Computed properties of GaAl5Sb2As4 (Pmm2)

GaAl5Sb2As4 was modelled from GaAl5As6 (Pmm2; itself made from AlAs by substitution) by replacing 33.3% of the As by Sb in an ordered pattern.

Method
We optimised the atoms and lattice with plane-wave r2SCAN in VASP, keeping the symmetry. We then ran the hybrid HSE06@PBE (GPAW) on the result. For comparison we relaxed it with PBE (VASP).

Computing times, on virtual CPUs of a shared server
Method | k-points | One run
r2SCAN (VASP) | 7×2×5 | not given
r2SCAN (GPAW) | 7×2×5 | 9.8 min on 4 CPUs
PBE (VASP) | 7×2×5 | not given
LAK (VASP) | 7×2×5 | not given
HSE06@PBE (GPAW) | 4×1×3 | 88 s on 2 CPUs
One run is the wall time to compute the 12-atom cell from scratch, at fixed geometry with those k-points, plus any analysis of its bands, orbitals and charges, which differs between methods.

Properties
Property | r2SCAN | HSE06@PBE | PBE
Band gap (eV) | 1.32 | 1.61 | 1.00
Formation energy (eV/atom) | −0.466 | n/a | −0.347
Volume per atom (Å³) | 24.88 | n/a | 25.62
Harmonic-mean electron mass (m_e) | 0.351 | n/a | 0.086
Harmonic-mean hole mass (m_e) | 0.25 | n/a | 0.20

In r2SCAN the gap is direct; the valence edge is mainly Sb p and As p.

Stability
At 0 K, the machine-learned potential PET-MAD-S 1.6 finds no imaginary vibration in a supercell of 48 atoms. Its r2SCAN energy of mixing from GaAl5As6 and GaAl5Sb6 in the Pmm2 structure is +19 meV/atom.

Structure
The crystal is orthorhombic (Pmm2). Its primitive cell in fractional coordinates:
a, b, c = 4.129, 12.4, 5.832 Å; α, β, γ = 90°, 90°, 90°
Al 0 0.1758 0.9874
Al 0 0.8242 0.9874
Al 0.5 0.6763 0.4877
Al 0 0.5 0.0263
Al 0.5 0.3237 0.4877
Ga 0.5 0 0.5235
As 0.5 0.1684 0.7508
As 0.5 0.8316 0.7508
As 0 0.6688 0.2506
As 0 0.3312 0.2506
Sb 0 0 0.2493
Sb 0.5 0.5 0.748

Ga has 2 As at 2.47 and 2 Sb at 2.61 Å.